Computed properties of MnAsS (Pnma)

MnAsS was derived from CuAsS (Pna21) by replacing Cu by Mn.

How was it computed?
PBE: plane-wave DFT (VASP), gave the structure
MACE-MPA-0: machine-learned potential, relaxed for itself

Computing times, on virtual CPUs of a shared server
Method | k-points | One run
PBE (VASP) | 3×5×8 | 3.7 min on 12 CPUs
MACE-MPA-0 | n/a | under 1 s on 1 CPU
One run is the wall time to compute the 12-atom cell from scratch, at fixed geometry with those k-points, plus any analysis of its bands, orbitals and charges, which differs between methods.

An atom moved by 1.7 Å as the cell relaxed, so its bonds may not be those that it was built with. The cell's proportions changed by 49% as it relaxed. The density of states is a broadened average over interpolated bands, and can be 20% or more from the value at the Fermi level itself. The formation energy's elemental references include antiferromagnetic fcc Mn and the S8 molecule. Bulk MnAsS was computed with parallel spins. At its relaxed geometry under PBE, one antiparallel start ends about 55 meV per magnetic atom lower, so the moment, gap and stability given are not the ground state's.

Where are the atoms?
data_MnAsS
_symmetry_space_group_name_H-M 'Pnma'
_symmetry_Int_Tables_number 62
_cell_length_a 9.683
_cell_length_b 3.759
_cell_length_c 6.905
_cell_angle_alpha 90
_cell_angle_beta 90
_cell_angle_gamma 90
loop_
_atom_site_label
_atom_site_fract_x
_atom_site_fract_y
_atom_site_fract_z
S1 0.1751 0.25 0.9316
Mn1 0.26 0.25 0.2493
As1 0.007 0.25 0.3806

What does the calculation predict?
Formation energy (eV/atom): PBE gives −0.280, MACE-MPA-0 gives −0.258
Spin moment per atom (μB): PBE gives 1.33
Volume per atom (Å³): PBE gives 20.94, MACE-MPA-0 gives 20.80
Bulk modulus (GPa): MACE-MPA-0 gives 27
Density of states within 0.4 eV of E_F (states/eV per atom): PBE gives 0.42

It has no band gap in PBE, and the states at the Fermi level are mainly Mn d and S p.

What is known of its stability?
At 0 K, MACE-MPA-0 finds no imaginary vibration in a supercell of 24 atoms.